Crystal record: Au2Ga3Al3 (P-4m2)

Au2Ga3Al3 was derived from Ag2Ga3Al3 (P-4m2; itself made from AgAl3 by substitution) by replacing Ag by Au.

PBEsol: plane-wave DFT (GPAW), gave the structure
PET-MAD-S 1.6: machine-learned potential, relaxed for itself

Computing times, on virtual CPUs of a shared server
Method | k-points | One run
PBEsol (GPAW) | 9×9×4 | 96 s on 2 CPUs
PET-MAD-S 1.6 | n/a | under 1 s on 1 CPU
One run is the wall time to compute the 8-atom cell from scratch, at fixed geometry with those k-points, plus any analysis of its bands, orbitals and charges, which differs between methods.

A machine-learned potential finds that this structure, once disturbed, distorts and gains at least 101 meV per atom. The density of states is a broadened average over interpolated bands, and can be 20% or more from the value at the Fermi level itself.

The crystal is tetragonal (P-4m2). Its primitive cell in extended XYZ format, in Å:
8
Lattice="3.9976 0 0 0 3.9976 0 0 0 8.4065" pbc="T T T"
Al 1.999 1.999 0
Al 1.999 0 2.107
Al 0 1.999 6.3
Ga 0 1.999 2.079
Ga 1.999 1.999 4.203
Ga 1.999 0 6.327
Au 0 0 0
Au 0 0 4.203

At 0 K, PET-MAD-S 1.6 finds a vibration that is very soft or unstable.

Formation energy (eV/atom): PBEsol gives −0.093, PET-MAD-S 1.6 gives −0.051
Volume per atom (Å³): PBEsol gives 16.79, PET-MAD-S 1.6 gives 16.06
Density of states at E_F (states/eV per atom): PBEsol gives 0.34

It has no band gap in PBEsol.